Relaxed structures: ZnHg3Te4

In ZnHg3Te4, every Te atom was replaced by S or Se. Each began in the structure of ZnHg3Te4, and the atoms and the lattice relaxed within its symmetry.

ZnHg3Te4 (R3m), relaxed in BEEF-vdW (VASP):
{"group": "R3m", "cell": {"a": 4.677, "c": 45.917}, "sites": [["Hg", "3a", 0, 0, 0.0021], ["Hg", "3a", 0, 0, 0.2497], ["Hg", "3a", 0, 0, 0.497], ["Te", "3a", 0, 0, 0.1866], ["Te", "3a", 0, 0, 0.4337], ["Te", "3a", 0, 0, 0.6915], ["Te", "3a", 0, 0, 0.9391], ["Zn", "3a", 0, 0, 0.7503]]}

ZnHg3S4 (R3m), relaxed in BEEF-vdW (VASP):
{"group": "R3m", "cell": {"a": 4.165, "c": 41.345}, "sites": [["Hg", "3a", 0, 0, 0.5044], ["Hg", "3a", 0, 0, 0.7508], ["Hg", "3a", 0, 0, 0.9974], ["S", "3a", 0, 0, 0.0599], ["S", "3a", 0, 0, 0.3069], ["S", "3a", 0, 0, 0.5673], ["S", "3a", 0, 0, 0.8134], ["Zn", "3a", 0, 0, 0.2499]]}

ZnHg3S4 (R3m), relaxed in LDA (CP2K):
{"group": "R3m", "cell": {"a": 4.014, "c": 39.834}, "sites": [["Hg", "3a", 0, 0, 0.0025], ["Hg", "3a", 0, 0, 0.2492], ["Hg", "3a", 0, 0, 0.4956], ["S", "3a", 0, 0, 0.1866], ["S", "3a", 0, 0, 0.4326], ["S", "3a", 0, 0, 0.693], ["S", "3a", 0, 0, 0.94], ["Zn", "3a", 0, 0, 0.7505]]}

ZnHg3Se4 (R3m), relaxed in r2SCAN (our DFT code):
{"group": "R3m", "cell": {"a": 4.27, "c": 42.21}, "sites": [["Hg", "3a", 0, 0, 0.5039], ["Hg", "3a", 0, 0, 0.7506], ["Hg", "3a", 0, 0, 0.9976], ["Se", "3a", 0, 0, 0.0603], ["Se", "3a", 0, 0, 0.3076], ["Se", "3a", 0, 0, 0.567], ["Se", "3a", 0, 0, 0.8134], ["Zn", "3a", 0, 0, 0.2496]]}

ZnHg3Se4 (R3m), relaxed in PBEsol (our DFT code):
{"group": "R3m", "cell": {"a": 4.242, "c": 41.827}, "sites": [["Hg", "3a", 0, 0, 0.0024], ["Hg", "3a", 0, 0, 0.2495], ["Hg", "3a", 0, 0, 0.4962], ["Se", "3a", 0, 0, 0.1866], ["Se", "3a", 0, 0, 0.433], ["Se", "3a", 0, 0, 0.6922], ["Se", "3a", 0, 0, 0.9396], ["Zn", "3a", 0, 0, 0.7505]]}
